Magnetic moments of HgFeGe2O6 (C222)

The starting structure is that of LiFeSi2O6 (C222), with Si replaced by Ge, and Li replaced by Hg.

Method
VASP relaxed the atoms and the lattice in PBE+U, with PBE PAW potentials (O, Fe_pv, Ge_d, Hg), a 520 eV cutoff, Gaussian smearing of 0.05 eV, U = 5.3 eV on Fe d and 4×4×2 k-points along the computed cell's own vectors. r2SCAN was run once at that geometry, with no U, from the same starting spins. The spins are collinear and spin–orbit coupling is left out, so no moment has an orbital part. An atom's moment is the part within a sphere round it, so the atoms' moments needn't add up to the cell's. In a test, such moments on V to Ni lay typically 0.2 to 0.4 μB from measured ordered moments. In a test, a search of spin orders like the one below ended with antiparallel spins for three in four known antiferromagnets, and with parallel ones for seven in eight ferromagnets.

Computing times, on virtual CPUs of a shared server
Method | k-points | Work | Runs | Total CPU time
PBE+U (VASP) | 4×4×2 | 1 cell of 20 atoms, relaxed | 10 | 4.3 h
r2SCAN (VASP) | 4×4×2 | 1 cell of 20 atoms, fixed geometry | 1 | 54 min
A total includes any relaxation, mostly from another method's geometry, and further runs for band edges, spin states, other properties or references, whose cells and meshes can differ.

A machine-learned potential finds that the relaxed structure, once disturbed, distorts and gains about 39 meV per atom or more. The PBE+U formation energy is against the pure elements, each relaxed by the same method but with no U on Fe. It includes the fitted corrections of Wang et al. (2021) that the Materials Project uses: −0.687 eV for each O and −2.256 eV for each Fe. In a test on known compounds, such values lay typically 0.05 eV per atom from measured enthalpies, and over 0.18 in one case of ten. It doesn't show whether the crystal is stable against other compounds.

Structure
The crystal is orthorhombic (C222). Its 20-atom cell in POSCAR format:
HgFeGe2O6
1.0
0 0 -5.3262
-6.1135 0 0
0 10.6842 0
O Fe Ge Hg
12 2 4 2
Direct
0.8451 0.7186 0.1133
0.1549 0.2814 0.1133
0.5 0.5 0.278
0.5 0.5 0.722
0.1549 0.7186 0.8867
0.8451 0.2814 0.8867
0.8451 0.2186 0.6133
0.1549 0.7814 0.6133
0.5 0 0.778
0.5 0 0.222
0.1549 0.2186 0.3867
0.8451 0.7814 0.3867
0 0.5 0
0 0 0.5
0.3345 0.75 0.75
0.6655 0.75 0.25
0.3345 0.25 0.25
0.6655 0.25 0.75
0 0 0
0 0.5 0.5

Spin moments in μB, in the same order of atoms:
PBE+U: 0.02 0.02 0.00 0.00 0.02 0.02 −0.02 −0.02 0.00 0.00 −0.02 −0.02 3.72 −3.72 0.00 0.00 0.00 0.00 0.00 0.00
r2SCAN: 0.06 0.06 0.00 0.00 0.06 0.06 −0.06 −0.06 0.00 0.00 −0.06 −0.06 3.71 −3.71 0.00 0.00 0.00 0.00 −0.01 0.01

Results
Property | Method and value
Net spin moment of the 20-atom cell | PBE+U gives 0.00 μB, r2SCAN gives 0.00 μB
Formation energy | PBE+U gives −1.612 eV/atom
Volume | PBE+U gives 17.39 Å³ per atom

In PBE+U the state given has antiparallel spins that cancel, and a gap at the computed k-points. Its spins started with sizes of 5 μB on Fe. The cell was doubled to hold this order. The crystal was first relaxed from a start with parallel spins, and two other patterns of signs were then tried at that geometry. The lower lay 2 meV per atom of Fe below the first state, so it was relaxed in its turn and is the one given. The first had parallel spins, with a net moment of 8.00 μB for this cell. So small a difference leaves the true order open. The relaxation kept the symmetry of the atoms and their starting spins. Any distortions of under 0.02 Å were then averaged out.